Tetragonal RhCo8 from first principles

The starting structure is a calculated one from the Alexandria database (agm003266964).

Method
The geometry is from PBEsol (VASP, 450 eV cutoff) under symmetry constraints. Single-point runs followed with r2SCAN (VASP) and v2-sregTM (VASP). Values from the machine-learned potential MACE-MPA-0 follow a separate relaxation.

Computing times, on virtual CPUs of a shared Intel Xeon server
Method | k-points | One run
PBEsol (VASP) | 10×10×10 | not given
r2SCAN (VASP) | 10×10×10 | not given
v2-sregTM (VASP) | 10×10×10 | not given
MACE-MPA-0 | n/a | under 1 s on 1 CPU
PBEsol+DMFT (w2dynamics) | 10×10×10 | 11 min on 16 CPUs
One run is the wall time to compute the 9-atom cell from scratch, at fixed geometry with those k-points, plus any analysis of its bands, orbitals and charges, which differs between methods. DMFT's k-points and times are for primitive cells, which can have fewer atoms, and one run covers its bands and all the iterations of its loop.

v2-sregTM is a simplified and regularised form of Tao and Mo's meta-GGA. The density of states is a broadened average over interpolated bands, and can be 20% or more from the value at the Fermi level itself. The spins were started parallel, and another order may lie lower.

Properties
Property | Method and value
Formation energy (eV/atom) | PBEsol gives 0.044, MACE-MPA-0 gives 0.030
Spin moment per atom (μB) | PBEsol gives 1.53, r2SCAN gives 1.73, v2-sregTM gives 1.63
Volume per atom (Å³) | PBEsol gives 10.82, MACE-MPA-0 gives 11.40
Bulk modulus (GPa) | MACE-MPA-0 gives 201
Density of states within 0.4 eV of E_F (states/eV per atom) | PBEsol gives 1.23, r2SCAN gives 0.80, v2-sregTM gives 0.99

It has no band gap in PBEsol, and the states at the Fermi level are mainly Co d. In Quantum ESPRESSO, PBEsol gives a density of states within 0.4 eV of E_F of 1.13 states/eV per atom. Dynamical mean-field theory (PBEsol+DMFT in w2dynamics; U = 7.3 eV and J = 0.88 eV on Co d; U = 4.5 eV and J = 0.67 eV on Rh d) describes the paramagnet at 600 K. Such results depend on U and J. The paramagnet is a Fermi liquid. It has a mass enhancement of 2.1 and no large unscreened d moment.

Stability
At 0 K, MACE-MPA-0 finds no imaginary vibration in a supercell of 72 atoms. In PBEsol it is unstable against its elements.

Structure
data_RhCo8
_symmetry_space_group_name_H-M 'I4/mmm'
_symmetry_Int_Tables_number 139
_cell_length_a 7.455
_cell_length_b 7.455
_cell_length_c 3.503
_cell_angle_alpha 90
_cell_angle_beta 90
_cell_angle_gamma 90
loop_
_atom_site_label
_atom_site_fract_x
_atom_site_fract_y
_atom_site_fract_z
Co1 0.3284 0.3284 0
Co2 0 0.338 0
Rh1 0 0 0